Relaxed structures: La3Ni

Films of La3Ni with (100) faces were cut to different thicknesses. Each has the bulk's composition, and bare surfaces. The in-plane lattice was held at the bulk's, and all atoms relaxed.

La3Ni (Pnma), relaxed in r2SCAN (VASP):
{"group": "Pnma", "cell": {"a": 7.073, "b": 10.202, "c": 6.712}, "sites": [["La", "4c", 0.0381, 0.25, 0.1438], ["La", "8d", 0.1611, 0.068, 0.6767], ["Ni", "4c", 0.1215, 0.75, 0.4322]]}

La3Ni (Pnma), relaxed in PBEsol (VASP):
{"group": "Pnma", "cell": {"a": 7.01, "b": 9.983, "c": 6.462}, "sites": [["La", "4c", 0.0375, 0.25, 0.1452], ["La", "8d", 0.1692, 0.0658, 0.6693], ["Ni", "4c", 0.1192, 0.75, 0.4228]]}

The (100) surface of La3Ni (Pnma), 3.5 Å film, relaxed in r2SCAN (VASP):
8
Lattice="10.1973 0 0 0 6.7151 0 0 0 15.9926" pbc="T T F"
La 7.648 4.308 6.323
La 5.673 1.087 7.346
La 9.623 1.087 7.346
Ni 2.549 6.33 7.663
Ni 7.648 2.972 8.33
La 0.574 4.445 8.647
La 4.525 4.445 8.647
La 2.549 0.951 9.67

The (100) surface of La3Ni (Pnma), 3.5 Å film, relaxed in PBEsol (VASP):
8
Lattice="9.9831 0 0 0 6.4613 0 0 0 15.9926" pbc="T T F"
La 7.487 4.164 6.433
La 5.522 1.053 7.33
La 9.453 1.053 7.33
Ni 2.496 6.058 7.542
Ni 7.487 2.827 8.45
La 0.531 4.284 8.663
La 4.461 4.284 8.663
La 2.496 0.934 9.56

The (100) surface of La3Ni (Pnma), 7.0 Å film, relaxed in r2SCAN (VASP):
16
Lattice="10.1973 0 0 0 6.7151 0 0 0 19.4946" pbc="T T F"
La 7.648 4.278 6.694
La 5.517 1.009 7.357
La 9.779 1.009 7.357
Ni 2.549 6.439 7.458
Ni 7.648 2.536 8.634
La 0.778 4.539 8.673
La 4.321 4.539 8.673
La 2.549 1.022 9.705
La 7.648 5.693 9.79
La 5.876 2.176 10.822
La 9.42 2.176 10.822
Ni 2.549 4.179 10.861
Ni 7.648 0.276 12.037
La 0.418 5.706 12.137
La 4.68 5.706 12.137
La 2.549 2.437 12.8

The (100) surface of La3Ni (Pnma), 7.0 Å film, relaxed in PBEsol (VASP):
16
Lattice="9.9831 0 0 0 6.4613 0 0 0 19.4946" pbc="T T F"
La 7.487 4.139 6.7
La 5.373 1 7.404
La 9.601 1 7.404
Ni 2.496 6.233 7.463
La 0.733 4.342 8.645
La 4.259 4.342 8.645
Ni 7.487 2.468 8.691
La 2.496 0.991 9.722
La 7.487 5.47 9.772
Ni 2.496 3.993 10.804
La 5.724 2.119 10.85
La 9.251 2.119 10.85
Ni 7.487 0.228 12.031
La 0.382 5.461 12.09
La 4.61 5.461 12.09
La 2.496 2.322 12.795

The (100) surface of La3Ni (Pnma), 10.5 Å film, relaxed in r2SCAN (VASP):
24
Lattice="10.1973 0 0 0 6.7151 0 0 0 22.9965" pbc="T T F"
La 7.648 4.348 6.691
La 5.637 1.026 7.341
La 9.659 1.026 7.341
Ni 2.549 6.449 7.347
La 0.769 4.602 8.582
La 4.33 4.602 8.582
Ni 7.648 2.658 8.671
La 2.549 1.047 9.565
La 7.648 5.702 9.909
Ni 2.549 3.876 10.613
La 5.791 2.167 10.77
La 9.505 2.167 10.77
La 0.692 5.525 12.226
La 4.406 5.525 12.226
Ni 7.648 0.518 12.384
La 2.549 2.345 13.088
La 7.648 4.405 13.432
Ni 2.549 6.016 14.325
La 5.867 1.245 14.414
La 9.429 1.245 14.414
Ni 7.648 3.092 15.65
La 0.538 4.384 15.655
La 4.561 4.384 15.655
La 2.549 0.99 16.306

The (100) surface of La3Ni (Pnma), 10.5 Å film, relaxed in PBEsol (VASP):
24
Lattice="9.9831 0 0 0 6.4613 0 0 0 22.9965" pbc="T T F"
La 7.487 4.2 6.74
La 5.484 0.997 7.403
La 9.49 0.997 7.403
Ni 2.496 6.228 7.388
La 0.732 4.351 8.578
La 4.259 4.351 8.578
Ni 7.487 2.541 8.739
La 2.496 0.981 9.613
La 7.487 5.509 9.919
Ni 2.496 3.747 10.648
La 5.637 2.136 10.819
La 9.338 2.136 10.819
La 0.646 5.366 12.178
La 4.346 5.366 12.178
Ni 7.487 0.516 12.349
La 2.496 2.279 13.078
La 7.487 4.212 13.383
Ni 2.496 5.772 14.258
La 5.724 1.12 14.418
La 9.251 1.12 14.418
Ni 7.487 2.997 15.609
La 0.493 4.228 15.594
La 4.499 4.228 15.594
La 2.496 0.97 16.256
